PdNiSi2 (Pm)

This crystal was built from PtNiSi2 (Pm; itself made from NiSi by substitution) by replacing Pt by Pd.

The geometry is from PBEsol (VASP, 450 eV cutoff) under symmetry constraints. Values from the machine-learned potential MACE-MPA-0 follow a separate relaxation.

Computing times, on virtual CPUs of a shared server
Method | k-points | Work | Runs | Total CPU time
PBEsol (VASP) | 4×10×4 | 3 cells of 16 atoms, relaxed | 23 | 3.9 h
r2SCAN (VASP) | 4×10×4 | 3 cells of 16 atoms, fixed geometry | 12 | 4 h
MACE-MPA-0 | n/a | 3 cells of 16 atoms, relaxed, some with phonons and elastic constants | 365 | 7.6 min
This crystal was computed as one of a series. A total includes any relaxation, mostly from another method's geometry, and further runs for band edges, spin states, other properties or references, whose cells and meshes can differ.

The properties listed below are for a state with no moment on Ni. The density of states is a broadened average over interpolated bands, and can be 20% or more from the value at the Fermi level itself.

The crystal is monoclinic (Pm). Its primitive cell in fractional coordinates:
a, b, c = 7.895, 3.393, 7.926 Å; α, β, γ = 90°, 95°, 90°
Si 0.1095 0.5 0.7126
Si 0.8787 0 0.3065
Si 0.7106 0.5 0.6328
Si 0.3 0 0.3638
Si 0.6115 0.5 0.1869
Si 0.3765 0 0.8119
Si 0.2113 0.5 0.1046
Si 0.7966 0 0.8713
Ni 0.9088 0 0.6055
Ni 0.41 0 0.0956
Ni 0.5894 0.5 0.9016
Ni 0.0988 0 0.9066
Pd 0.0892 0.5 0.4081
Pd 0.6011 0 0.4074
Pd 0.4029 0.5 0.598
Pd 0.9051 0.5 0.0866

Property | Method and value
Formation energy (eV/atom) | PBEsol gives −0.584, MACE-MPA-0 gives −0.511
Volume per atom (Å³) | PBEsol gives 13.22, MACE-MPA-0 gives 13.43
Bulk modulus (GPa) | MACE-MPA-0 gives 153
Density of states within 0.4 eV of E_F (states/eV per atom) | PBEsol gives 0.29

It has no band gap in PBEsol.

At 0 K, MACE-MPA-0 finds no imaginary vibration in a supercell of 64 atoms.